Relaxed structures: HfO2

In HfO2, every Hf atom was replaced by Ti, Zr or Sn. Each began in the structure of HfO2, and the atoms and the lattice relaxed within its symmetry.

TiO2 (P42/nmc), unstable to distortion according to a learned potential, relaxed in LDA (VASP):
{"group": "P4_2/nmc", "origin": 2, "cell": {"a": 3.343, "c": 5.013}, "sites": [["O", "4d", 0.25, 0.25, 0.4238], ["Ti", "2b", 0.25, 0.75, 0.75]]}

ZrO2 (P42/nmc), relaxed in LDA (VASP):
{"group": "P4_2/nmc", "origin": 2, "cell": {"a": 3.563, "c": 5.114}, "sites": [["O", "4d", 0.25, 0.25, 0.4582], ["Zr", "2b", 0.25, 0.75, 0.75]]}

TiO2 (P42/nmc), held on the lattice of HfO2, relaxed in LDA (VASP):
{"group": "P4_2/nmc", "origin": 2, "cell": {"a": 3.527, "c": 5.075}, "sites": [["O", "4d", 0.25, 0.25, 0.4075], ["Ti", "2b", 0.25, 0.75, 0.75]]}
